Relaxed structures: CaOsO2Se

Hydrostatic pressure was applied to CaOsO2Se. The atoms and the lattice relaxed at each pressure.

CaOsO2Se (P4/mmm), unstable to distortion according to a learned potential, relaxed in PBE (VASP):
{"group": "P4/mmm", "cell": {"a": 3.897, "c": 5.553}, "sites": [["Ca", "1a", 0, 0, 0], ["O", "2e", 0, 0.5, 0.5], ["Os", "1d", 0.5, 0.5, 0.5], ["Se", "1c", 0.5, 0.5, 0]]}

CaOsO2Se (P4/mmm), at 3 GPa, relaxed in PBE (VASP):
{"group": "P4/mmm", "cell": {"a": 3.88, "c": 5.44}, "sites": [["Ca", "1a", 0, 0, 0], ["O", "2e", 0, 0.5, 0.5], ["Os", "1d", 0.5, 0.5, 0.5], ["Se", "1c", 0.5, 0.5, 0]]}

CaOsO2Se (P4/mmm), at 6 GPa, relaxed in PBE (VASP):
{"group": "P4/mmm", "cell": {"a": 3.867, "c": 5.327}, "sites": [["Ca", "1a", 0, 0, 0], ["O", "2e", 0, 0.5, 0.5], ["Os", "1d", 0.5, 0.5, 0.5], ["Se", "1c", 0.5, 0.5, 0]]}

CaOsO2Se (P4/mmm), at 9 GPa, relaxed in PBE (VASP):
{"group": "P4/mmm", "cell": {"a": 3.859, "c": 5.21}, "sites": [["Ca", "1a", 0, 0, 0], ["O", "2e", 0, 0.5, 0.5], ["Os", "1d", 0.5, 0.5, 0.5], ["Se", "1c", 0.5, 0.5, 0]]}

CaOsO2Se (P4/mmm), at 12 GPa, relaxed in PBE (VASP):
{"group": "P4/mmm", "cell": {"a": 3.853, "c": 5.099}, "sites": [["Ca", "1a", 0, 0, 0], ["O", "2e", 0, 0.5, 0.5], ["Os", "1d", 0.5, 0.5, 0.5], ["Se", "1c", 0.5, 0.5, 0]]}
